Relaxed structures: Rb2MnCl4

In Rb2MnCl4, every Cl atom was replaced by Br or I. Each began in the structure of Rb2MnCl4, and the atoms and the lattice relaxed within its symmetry.

Rb2MnCl4 (I4/mmm), spin-polarized, relaxed in PBEsol (VASP):
{"group": "I4/mmm", "cell": {"a": 4.99, "c": 15.99}, "sites": [["Cl", "4c", 0, 0.5, 0], ["Cl", "4e", 0, 0, 0.1556], ["Mn", "2a", 0, 0, 0], ["Rb", "4e", 0, 0, 0.3587]]}

Rb2MnCl4 (I4/mmm), spin-polarized, relaxed in LDA (GPAW):
{"group": "I4/mmm", "cell": {"a": 4.862, "c": 15.647}, "sites": [["Cl", "4c", 0, 0.5, 0], ["Cl", "4e", 0, 0, 0.1578], ["Mn", "2a", 0, 0, 0], ["Rb", "4e", 0, 0, 0.3583]]}

Rb2MnBr4 (I4/mmm), spin-polarized, not the ground state, relaxed in PBEsol (VASP):
{"group": "I4/mmm", "cell": {"a": 5.28, "c": 16.754}, "sites": [["Br", "4c", 0, 0.5, 0], ["Br", "4e", 0, 0, 0.1573], ["Mn", "2a", 0, 0, 0], ["Rb", "4e", 0, 0, 0.36]]}

Rb2MnBr4 (I4/mmm), spin-polarized, not the ground state, relaxed in LDA (GPAW):
{"group": "I4/mmm", "cell": {"a": 5.156, "c": 16.41}, "sites": [["Br", "4c", 0, 0.5, 0], ["Br", "4e", 0, 0, 0.1594], ["Mn", "2a", 0, 0, 0], ["Rb", "4e", 0, 0, 0.3597]]}

Rb2MnI4 (I4/mmm), spin-polarized, not the ground state, relaxed in LDA (GPAW):
{"group": "I4/mmm", "cell": {"a": 5.553, "c": 17.544}, "sites": [["I", "4c", 0, 0.5, 0], ["I", "4e", 0, 0, 0.1615], ["Mn", "2a", 0, 0, 0], ["Rb", "4e", 0, 0, 0.3612]]}

Rb2MnBr4 (I4/mmm), held on the lattice of Rb2MnCl4, spin-polarized, relaxed in PBEsol (VASP):
{"group": "I4/mmm", "cell": {"a": 4.99, "c": 15.991}, "sites": [["Br", "4c", 0, 0.5, 0], ["Br", "4e", 0, 0, 0.1636], ["Mn", "2a", 0, 0, 0], ["Rb", "4e", 0, 0, 0.359]]}

Rb2MnBr4 (I4/mmm), held on the lattice of Rb2MnCl4, spin-polarized, relaxed in LDA (GPAW):
{"group": "I4/mmm", "cell": {"a": 4.866, "c": 15.634}, "sites": [["Br", "4c", 0, 0.5, 0], ["Br", "4e", 0, 0, 0.1652], ["Mn", "2a", 0, 0, 0], ["Rb", "4e", 0, 0, 0.3597]]}
